Relaxed structures: InScAl2N4

Biaxial strain was applied to InScAl2N4 in the (10-10) plane. Positive strain is tensile. The atoms and the rest of the lattice relaxed, so that the only stress is the imposed one.

InScAl2N4 (P3m1), -1% biaxial strain in the (10-10) plane, relaxed in PBE (VASP):
{"group": "Cm", "cell": {"a": 5.821, "b": 3.3, "c": 10.647, "beta": 90.03}, "sites": [["Al", "2a", 0.0002, 0, 0.264], ["Al", "2a", 0.167, 0.5, 0.4885], ["In", "2a", 0.1678, 0.5, 0.009], ["N", "2a", 0.1676, 0.5, 0.8038], ["N", "2a", 0.1684, 0.5, 0.3113], ["N", "2a", 0.498, 0.5, 0.0869], ["N", "2a", 0.4991, 0.5, 0.5381], ["Sc", "2a", 0.4984, 0.5, 0.7384]]}

InScAl2N4 (P3m1), +1% biaxial strain in the (10-10) plane, relaxed in PBE (VASP):
{"group": "Cm", "cell": {"a": 5.728, "b": 3.367, "c": 10.862, "beta": 90.04}, "sites": [["Al", "2a", 0.0002, 0, 0.2627], ["Al", "2a", 0.3337, 0, 0.4875], ["In", "2a", 0.3344, 0, 0.0085], ["N", "2a", 0.3344, 0, 0.805], ["N", "2a", 0.335, 0, 0.3119], ["N", "2a", 0.4979, 0.5, 0.0876], ["N", "2a", 0.4993, 0.5, 0.539], ["Sc", "2a", 0.4985, 0.5, 0.7379]]}

InScAl2N4 (P3m1), +2% biaxial strain in the (10-10) plane, relaxed in PBE (VASP):
{"group": "Cm", "cell": {"a": 5.685, "b": 3.4, "c": 10.97, "beta": 90.09}, "sites": [["Al", "2a", 0.0004, 0, 0.2622], ["Al", "2a", 0.334, 0, 0.4871], ["In", "2a", 0.3354, 0, 0.0084], ["N", "2a", 0.3354, 0, 0.8054], ["N", "2a", 0.3366, 0, 0.3121], ["N", "2a", 0.4959, 0.5, 0.0878], ["N", "2a", 0.4986, 0.5, 0.5393], ["Sc", "2a", 0.497, 0.5, 0.7377]]}

InScAl2N4 (P3m1), +2% biaxial strain in the (10-10) plane, other dimensions held, relaxed in PBE (VASP):
{"group": "Cm", "cell": {"a": 5.774, "b": 3.4, "c": 10.97, "beta": 90.0}, "sites": [["Al", "2a", 0.1666, 0.5, 0.4872], ["Al", "2a", 0.4997, 0.5, 0.2622], ["In", "2a", 0.1653, 0.5, 0.0089], ["N", "2a", 0.0008, 0, 0.5392], ["N", "2a", 0.002, 0, 0.0874], ["N", "2a", 0.1651, 0.5, 0.3119], ["N", "2a", 0.1656, 0.5, 0.8049], ["Sc", "2a", 0.0015, 0, 0.7382]]}
